Relaxed structures: Na2TiTeO6

One point defect at a time was put into Na2TiTeO6: Te-on-Ti antisite; Ti-on-Te antisite. The perfect cell has 40 atoms. Its lattice was held, and the atoms relaxed.

Na2TiTeO6 (R-3), relaxed in r2SCAN (our DFT code):
{"group": "R-3", "cell": {"a": 5.372, "c": 13.193}, "sites": [["Na", "6c", 0, 0, 0.2506], ["O", "18f", 0.0043, 0.5671, 0.2495], ["Te", "3b", 0, 0, 0.5], ["Ti", "3a", 0, 0, 0]]}

Na2TiTeO6 (R-3), relaxed in BEEF-vdW (VASP):
{"group": "R-3", "cell": {"a": 5.443, "c": 13.367}, "sites": [["Na", "6c", 0, 0, 0.2504], ["O", "18f", 0.004, 0.569, 0.2496], ["Te", "3b", 0, 0, 0.5], ["Ti", "3a", 0, 0, 0]]}

Na2TiTeO6 (R-3), relaxed in r2SCAN+rVV10 (our DFT code):
{"group": "R-3", "cell": {"a": 5.358, "c": 13.151}, "sites": [["Na", "6c", 0, 0, 0.2506], ["O", "18f", 0.0042, 0.5689, 0.2495], ["Te", "3b", 0, 0, 0.5], ["Ti", "3a", 0, 0, 0]]}

A neutral Te-on-Ti antisite in Na2TiTeO6 (R-3), 40-atom cell, relaxed in r2SCAN (our DFT code):
{"group": "R-3", "cell": {"a": 10.743, "c": 13.193}, "sites": [["Na", "6c", 0, 0, 0.2532], ["Na", "18f", 0.0163, 0.5051, 0.2504], ["O", "18f", 0.0078, 0.7883, 0.2407], ["O", "18f", 0.0149, 0.7244, 0.7376], ["O", "18f", 0.0336, 0.8596, 0.9109], ["O", "18f", 0.0641, 0.1658, 0.4185], ["Te", "3a", 0, 0, 0], ["Te", "3b", 0, 0, 0.5], ["Te", "9d", 0, 0.5, 0.5], ["Ti", "9e", 0, 0.5, 0]]}

A neutral Te-on-Ti antisite in Na2TiTeO6 (R-3), 40-atom cell, relaxed in PBEsol (our DFT code):
{"group": "R-3", "cell": {"a": 10.763, "c": 13.22}, "sites": [["Na", "6c", 0, 0, 0.2537], ["Na", "18f", 0.0162, 0.505, 0.2503], ["O", "18f", 0.0081, 0.7888, 0.2413], ["O", "18f", 0.0138, 0.7235, 0.7376], ["O", "18f", 0.033, 0.8596, 0.9113], ["O", "18f", 0.0635, 0.1664, 0.4183], ["Te", "3a", 0, 0, 0], ["Te", "3b", 0, 0, 0.5], ["Te", "9d", 0, 0.5, 0.5], ["Ti", "9e", 0, 0.5, 0]]}

A neutral Te-on-Ti antisite in Na2TiTeO6 (R-3), 40-atom cell, relaxed in BEEF-vdW (VASP):
{"group": "R-3", "cell": {"a": 10.885, "c": 13.367}, "sites": [["Na", "6c", 0, 0, 0.2546], ["Na", "18f", 0.0152, 0.5049, 0.2503], ["O", "18f", 0.0069, 0.7889, 0.2419], ["O", "18f", 0.0135, 0.7224, 0.7387], ["O", "18f", 0.034, 0.8604, 0.9114], ["O", "18f", 0.061, 0.1658, 0.4185], ["Te", "3a", 0, 0, 0], ["Te", "3b", 0, 0, 0.5], ["Te", "9d", 0, 0.5, 0.5], ["Ti", "9e", 0, 0.5, 0]]}

A neutral Te-on-Ti antisite in Na2TiTeO6 (R-3), 40-atom cell, relaxed in r2SCAN+rVV10 (our DFT code):
{"group": "R-3", "cell": {"a": 10.716, "c": 13.151}, "sites": [["Na", "6c", 0, 0, 0.2533], ["Na", "18f", 0.0166, 0.505, 0.2504], ["O", "18f", 0.008, 0.7893, 0.2405], ["O", "18f", 0.0152, 0.7238, 0.7373], ["O", "18f", 0.0326, 0.8585, 0.9109], ["O", "18f", 0.0636, 0.1659, 0.4185], ["Te", "3a", 0, 0, 0], ["Te", "3b", 0, 0, 0.5], ["Te", "9d", 0, 0.5, 0.5], ["Ti", "9e", 0, 0.5, 0]]}

A neutral Ti-on-Te antisite in Na2TiTeO6 (R-3), 40-atom cell, spin-polarized, relaxed in r2SCAN (our DFT code) (doubtful):
{"group": "R-3", "cell": {"a": 10.743, "c": 13.193}, "sites": [["Na", "6c", 0, 0, 0.25], ["Na", "18f", 0.0135, 0.5051, 0.2489], ["O", "18f", 0.0095, 0.7796, 0.2372], ["O", "18f", 0.017, 0.7352, 0.7369], ["O", "18f", 0.0431, 0.8755, 0.914], ["O", "18f", 0.0807, 0.1689, 0.4167], ["Te", "9d", 0, 0.5, 0.5], ["Ti", "3a", 0, 0, 0], ["Ti", "3b", 0, 0, 0.5], ["Ti", "9e", 0, 0.5, 0]]}

A neutral Ti-on-Te antisite in Na2TiTeO6 (R-3), 40-atom cell, spin-polarized, relaxed in PBEsol (our DFT code) (doubtful):
{"group": "R-3", "cell": {"a": 10.763, "c": 13.22}, "sites": [["Na", "6c", 0, 0, 0.2514], ["Na", "18f", 0.014, 0.5055, 0.2485], ["O", "18f", 0.0107, 0.7795, 0.237], ["O", "18f", 0.0168, 0.736, 0.736], ["O", "18f", 0.0427, 0.8757, 0.9143], ["O", "18f", 0.0824, 0.1689, 0.4166], ["Te", "9d", 0, 0.5, 0.5], ["Ti", "3a", 0, 0, 0], ["Ti", "3b", 0, 0, 0.5], ["Ti", "9e", 0, 0.5, 0]]}

A neutral Ti-on-Te antisite in Na2TiTeO6 (R-3), 40-atom cell, spin-polarized, relaxed in BEEF-vdW (VASP) (doubtful):
{"group": "R-3", "cell": {"a": 10.885, "c": 13.367}, "sites": [["Na", "6c", 0, 0, 0.2503], ["Na", "18f", 0.0139, 0.5054, 0.2494], ["O", "18f", 0.0095, 0.7805, 0.2373], ["O", "18f", 0.0171, 0.7344, 0.7367], ["O", "18f", 0.042, 0.8746, 0.914], ["O", "18f", 0.0807, 0.1692, 0.4166], ["Te", "9d", 0, 0.5, 0.5], ["Ti", "3a", 0, 0, 0], ["Ti", "3b", 0, 0, 0.5], ["Ti", "9e", 0, 0.5, 0]]}

A neutral Ti-on-Te antisite in Na2TiTeO6 (R-3), 40-atom cell, spin-polarized, relaxed in r2SCAN+rVV10 (our DFT code):
{"group": "R-3", "cell": {"a": 10.716, "c": 13.151}, "sites": [["Na", "6c", 0, 0, 0.2503], ["Na", "18f", 0.0139, 0.5053, 0.249], ["O", "18f", 0.0087, 0.7815, 0.2381], ["O", "18f", 0.0164, 0.7325, 0.7374], ["O", "18f", 0.0419, 0.8743, 0.9141], ["O", "18f", 0.0776, 0.1688, 0.4168], ["Te", "9d", 0, 0.5, 0.5], ["Ti", "3a", 0, 0, 0], ["Ti", "3b", 0, 0, 0.5], ["Ti", "9e", 0, 0.5, 0]]}
